Relaxed structures: WGe2

A uniaxial stress strained WGe2 along [110]. Positive strain is tensile. The atoms and the rest of the lattice relaxed, so that the only stress is the imposed one.

WGe2 (I4/mmm), relaxed in BLYP (VASP):
{"group": "I4/mmm", "cell": {"a": 3.415, "c": 8.466}, "sites": [["Ge", "4e", 0, 0, 0.3394], ["W", "2a", 0, 0, 0]]}

WGe2 (I4/mmm), -1% uniaxial strain along [110], relaxed in r2SCAN (our DFT code):
{"group": "Fmmm", "cell": {"a": 4.652, "b": 4.703, "c": 8.199}, "sites": [["Ge", "8i", 0, 0, 0.3376], ["W", "4a", 0, 0, 0]]}

WGe2 (I4/mmm), -1% uniaxial strain along [110], relaxed in PBEsol (our DFT code):
{"group": "Fmmm", "cell": {"a": 4.627, "b": 4.677, "c": 8.211}, "sites": [["Ge", "8i", 0, 0, 0.3371], ["W", "4a", 0, 0, 0]]}

WGe2 (I4/mmm), -1% uniaxial strain along [110], relaxed in HSE06 (our DFT code):
{"group": "Fmmm", "cell": {"a": 4.643, "b": 4.694, "c": 8.167}, "sites": [["Ge", "8i", 0, 0, 0.3378], ["W", "4a", 0, 0, 0]]}

WGe2 (I4/mmm), -1% uniaxial strain along [110], relaxed in optB88-vdW (CP2K):
{"group": "Fmmm", "cell": {"a": 4.723, "b": 4.774, "c": 8.397}, "sites": [["Ge", "8i", 0, 0, 0.3393], ["W", "4a", 0, 0, 0]]}

WGe2 (I4/mmm), -0.5% uniaxial strain along [110], relaxed in r2SCAN (our DFT code):
{"group": "Fmmm", "cell": {"a": 4.676, "b": 4.701, "c": 8.19}, "sites": [["Ge", "8i", 0, 0, 0.3377], ["W", "4a", 0, 0, 0]]}

WGe2 (I4/mmm), -0.5% uniaxial strain along [110], relaxed in PBEsol (our DFT code):
{"group": "Fmmm", "cell": {"a": 4.65, "b": 4.675, "c": 8.201}, "sites": [["Ge", "8i", 0, 0, 0.3371], ["W", "4a", 0, 0, 0]]}

WGe2 (I4/mmm), -0.5% uniaxial strain along [110], relaxed in HSE06 (our DFT code):
{"group": "Fmmm", "cell": {"a": 4.666, "b": 4.692, "c": 8.159}, "sites": [["Ge", "8i", 0, 0, 0.3378], ["W", "4a", 0, 0, 0]]}

WGe2 (I4/mmm), -0.5% uniaxial strain along [110], relaxed in optB88-vdW (CP2K):
{"group": "Fmmm", "cell": {"a": 4.746, "b": 4.772, "c": 8.386}, "sites": [["Ge", "8i", 0, 0, 0.3392], ["W", "4a", 0, 0, 0]]}

WGe2 (I4/mmm), +0.5% uniaxial strain along [110], relaxed in r2SCAN (our DFT code):
{"group": "Fmmm", "cell": {"a": 4.698, "b": 4.723, "c": 8.172}, "sites": [["Ge", "8i", 0, 0, 0.3377], ["W", "4a", 0, 0, 0]]}

WGe2 (I4/mmm), +0.5% uniaxial strain along [110], relaxed in PBEsol (our DFT code):
{"group": "Fmmm", "cell": {"a": 4.672, "b": 4.697, "c": 8.182}, "sites": [["Ge", "8i", 0, 0, 0.3371], ["W", "4a", 0, 0, 0]]}

WGe2 (I4/mmm), +0.5% uniaxial strain along [110], relaxed in HSE06 (our DFT code):
{"group": "Fmmm", "cell": {"a": 4.687, "b": 4.713, "c": 8.144}, "sites": [["Ge", "8i", 0, 0, 0.3378], ["W", "4a", 0, 0, 0]]}

WGe2 (I4/mmm), +0.5% uniaxial strain along [110], relaxed in optB88-vdW (CP2K):
{"group": "Fmmm", "cell": {"a": 4.769, "b": 4.794, "c": 8.366}, "sites": [["Ge", "8i", 0, 0, 0.3392], ["W", "4a", 0, 0, 0]]}

WGe2 (I4/mmm), +1% uniaxial strain along [110], relaxed in r2SCAN (our DFT code):
{"group": "Fmmm", "cell": {"a": 4.696, "b": 4.746, "c": 8.164}, "sites": [["Ge", "8i", 0, 0, 0.3377], ["W", "4a", 0, 0, 0]]}

WGe2 (I4/mmm), +1% uniaxial strain along [110], relaxed in PBEsol (our DFT code):
{"group": "Fmmm", "cell": {"a": 4.67, "b": 4.72, "c": 8.173}, "sites": [["Ge", "8i", 0, 0, 0.3371], ["W", "4a", 0, 0, 0]]}

WGe2 (I4/mmm), +1% uniaxial strain along [110], relaxed in BLYP (VASP):
{"group": "Fmmm", "cell": {"a": 4.825, "b": 4.877, "c": 8.446}, "sites": [["Ge", "8i", 0, 0, 0.3393], ["W", "4a", 0, 0, 0]]}

WGe2 (I4/mmm), +1% uniaxial strain along [110], relaxed in HSE06 (our DFT code):
{"group": "Fmmm", "cell": {"a": 4.685, "b": 4.736, "c": 8.137}, "sites": [["Ge", "8i", 0, 0, 0.3379], ["W", "4a", 0, 0, 0]]}

WGe2 (I4/mmm), +1% uniaxial strain along [110], relaxed in optB88-vdW (CP2K):
{"group": "Fmmm", "cell": {"a": 4.767, "b": 4.818, "c": 8.357}, "sites": [["Ge", "8i", 0, 0, 0.3392], ["W", "4a", 0, 0, 0]]}

WGe2 (I4/mmm), +1% uniaxial strain along [110], other dimensions held, relaxed in r2SCAN (our DFT code):
{"group": "Fmmm", "cell": {"a": 4.699, "b": 4.746, "c": 8.181}, "sites": [["Ge", "8i", 0, 0, 0.3378], ["W", "4a", 0, 0, 0]]}

WGe2 (I4/mmm), +1% uniaxial strain along [110], other dimensions held, relaxed in PBEsol (our DFT code):
{"group": "Fmmm", "cell": {"a": 4.674, "b": 4.72, "c": 8.192}, "sites": [["Ge", "8i", 0, 0, 0.3372], ["W", "4a", 0, 0, 0]]}

WGe2 (I4/mmm), +1% uniaxial strain along [110], other dimensions held, relaxed in HSE06 (our DFT code):
{"group": "Fmmm", "cell": {"a": 4.689, "b": 4.736, "c": 8.151}, "sites": [["Ge", "8i", 0, 0, 0.338], ["W", "4a", 0, 0, 0]]}

WGe2 (I4/mmm), +1% uniaxial strain along [110], other dimensions held, relaxed in optB88-vdW (CP2K):
{"group": "Fmmm", "cell": {"a": 4.77, "b": 4.818, "c": 8.377}, "sites": [["Ge", "8i", 0, 0, 0.3393], ["W", "4a", 0, 0, 0]]}
